Relaxed structures: AgTaF6

In AgTaF6, one Ta atom in 4 was replaced by Zr or Sn. All runs used one cell of 32 atoms, in which the atoms and the lattice relaxed.

AgTaF6 (P42/mcm), relaxed in r2SCAN (VASP):
{"group": "P4_2/mcm", "cell": {"a": 5.005, "c": 9.335}, "sites": [["Ag", "2b", 0, 0, 0.25], ["F", "4i", 0.2291, 0.2291, 0], ["F", "8o", 0.3072, 0.3072, 0.3565], ["Ta", "2c", 0.5, 0.5, 0]]}

Zr substituting for Ta in AgTaF6 (P42/mcm), 1 in 4, spin-polarized, relaxed in r2SCAN (VASP):
{"group": "Immm", "cell": {"a": 6.86, "b": 7.261, "c": 18.358}, "sites": [["Ag", "4i", 0, 0, 0.1099], ["Ag", "4i", 0, 0, 0.3845], ["F", "4e", 0.2028, 0, 0], ["F", "4f", 0.2201, 0, 0.5], ["F", "8l", 0, 0.2371, 0.2547], ["F", "8l", 0, 0.2986, 0.4242], ["F", "8l", 0, 0.3135, 0.073], ["F", "8m", 0.1955, 0.5, 0.1787], ["F", "8m", 0.2076, 0.5, 0.3234], ["Ta", "2d", 0, 0.5, 0], ["Ta", "4j", 0, 0.5, 0.2533], ["Zr", "2b", 0, 0.5, 0.5]]}

Zr substituting for Ta in AgTaF6 (P42/mcm), 1 in 4, spin-polarized, relaxed in PBEsol (GPAW) (doubtful):
{"group": "Immm", "cell": {"a": 6.803, "b": 7.294, "c": 18.525}, "sites": [["Ag", "4i", 0, 0, 0.1069], ["Ag", "4i", 0, 0, 0.3856], ["F", "4e", 0.201, 0, 0], ["F", "4f", 0.2178, 0, 0.5], ["F", "8l", 0, 0.2391, 0.259], ["F", "8l", 0, 0.3001, 0.4258], ["F", "8l", 0, 0.3146, 0.0725], ["F", "8m", 0.1949, 0.5, 0.1809], ["F", "8m", 0.2121, 0.5, 0.3246], ["Ta", "2d", 0, 0.5, 0], ["Ta", "4j", 0, 0.5, 0.2555], ["Zr", "2b", 0, 0.5, 0.5]]}

Sn substituting for Ta in AgTaF6 (P42/mcm), 1 in 4, spin-polarized, relaxed in r2SCAN (VASP):
{"group": "Immm", "cell": {"a": 6.793, "b": 7.26, "c": 18.413}, "sites": [["Ag", "4i", 0, 0, 0.1089], ["Ag", "4i", 0, 0, 0.3858], ["F", "4e", 0.2045, 0, 0], ["F", "4f", 0.2172, 0, 0.5], ["F", "8l", 0, 0.2373, 0.256], ["F", "8l", 0, 0.3036, 0.4251], ["F", "8l", 0, 0.3137, 0.0728], ["F", "8m", 0.196, 0.5, 0.1788], ["F", "8m", 0.211, 0.5, 0.3231], ["Sn", "2b", 0, 0.5, 0.5], ["Ta", "2d", 0, 0.5, 0], ["Ta", "4j", 0, 0.5, 0.2537]]}

Sn substituting for Ta in AgTaF6 (P42/mcm), 1 in 4, spin-polarized, relaxed in PBEsol (GPAW) (doubtful):
{"group": "Immm", "cell": {"a": 6.732, "b": 7.316, "c": 18.576}, "sites": [["Ag", "4i", 0, 0, 0.1058], ["Ag", "4i", 0, 0, 0.3862], ["F", "4e", 0.2004, 0, 0], ["F", "4f", 0.2147, 0, 0.5], ["F", "8l", 0, 0.2402, 0.2604], ["F", "8l", 0, 0.3053, 0.426], ["F", "8l", 0, 0.3152, 0.0723], ["F", "8m", 0.1956, 0.5, 0.181], ["F", "8m", 0.2165, 0.5, 0.324], ["Sn", "2b", 0, 0.5, 0.5], ["Ta", "2d", 0, 0.5, 0], ["Ta", "4j", 0, 0.5, 0.2559]]}
